Li2YAlO4 (I-42m)

This crystal was modelled from Li2LaAlO4 (I-42m) by replacing La by Y.

We optimised the atoms and lattice with plane-wave r2SCAN in VASP, keeping the symmetry. We then ran G0W0@PBEsol (VASP) and RPA@r2SCAN (VASP) on the result. For comparison we relaxed it with PBEsol (VASP).

Computing times, on virtual CPUs of a shared Intel Xeon server
Method | k-points | One run
r2SCAN (VASP) | 7×7×7 | 2.4 min on 1 CPU
PBEsol (VASP) | 7×7×7 | 41 s on 1 CPU
mBJ (VASP) | 7×7×7 | 2.1 min on 1 CPU
TASK (VASP) | 7×7×7 | 2.3 min on 1 CPU
HSE03 (VASP) | 4×4×4 | 8.6 min on 8 CPUs
HSE06 (VASP) | 4×4×4 | 5.7 min on 8 CPUs
G0W0@PBEsol (VASP) | 4×4×4 | 5.8 min on 16 CPUs
evGW0@r2SCAN (VASP) | 4×4×4 | 9.8 min on 16 CPUs
RPA@r2SCAN (VASP) | n/a | 33 min on 8 CPUs
G0W0+BSE (VASP) | 5×5×5 | 7.5 min on 16 CPUs
One run is the wall time to compute the 8-atom cell from scratch, at fixed geometry with those k-points, plus any analysis of its bands, orbitals and charges, which differs between methods. The time of a method with +BSE in its name includes its semilocal bands and screening, but not the run whose gap it borrows. The RPA's time for a cell covers about twenty starts of its program, on the primitive cell and several k-meshes, which count as one run.

The G0W0@PBEsol gap is rough, as its basis and k-mesh aren't fully converged. The RPA's numerical error is about 5 meV per atom in a crystal with a clear gap and 15 in one without, or at times three times that, so it doesn't resolve smaller differences.

The crystal is tetragonal, I-42m (No. 121), with a = 5.043 Å, c = 6.417 Å. Its sites are Li 4d (0, 1/2, 1/4); O 8i (0.210, 0.210, 0.353); Al 2b (0, 0, 1/2); Y 2a (0, 0, 0). Li has 4 O at 1.92 Å; Y has 4 O at 2.28 Å; Al has 4 O at 1.77 Å.

At 0 K, r2SCAN finds a vibration that is very soft or unstable.

Band gap (eV): r2SCAN gives 5.88, G0W0@PBEsol gives 7.14, PBEsol gives 5.10
Formation energy (eV/atom): r2SCAN gives −3.074, PBEsol gives −2.860, RPA@r2SCAN gives −3.061
Volume per atom (Å³): r2SCAN gives 10.20, PBEsol gives 10.13
Mean static permittivity: PBEsol gives 12.7
Bulk modulus (GPa): PBEsol gives 114
Harmonic-mean electron mass (m_e): r2SCAN gives 1.870, PBEsol gives 0.451
Harmonic-mean hole mass (m_e): r2SCAN gives 2.20, PBEsol gives 2.17
Long-wavelength refractive index: PBEsol gives 1.92

In r2SCAN the gap is indirect; the valence edge is mainly O p; the conduction edge is mainly Y d. The self-consistent evGW0@r2SCAN in the program VASP gives a band gap of 7.63 eV. Excitons were added by the Bethe-Salpeter equation (G0W0+BSE, in VASP), on PBEsol bands moved rigidly to the gap of G0W0@PBEsol. In tests, such excitons' binding energies lay up to 35% above those of published calculations. The ions are held still. In a polar crystal their screening weakens the real binding, at times severalfold if it is well under 1 eV. The equation's k-mesh and limited bands can put its refractive index 5% off, or 10% near the absorption edge. Too narrow a borrowed gap puts the excitons too low by as much, and an index too high. In G0W0+BSE, the lowest direct exciton's binding energy is 0.82 eV and the mean refractive index at 589 nm is 1.97. The binding energy counts from the smallest direct gap, and that exciton is dark or weak.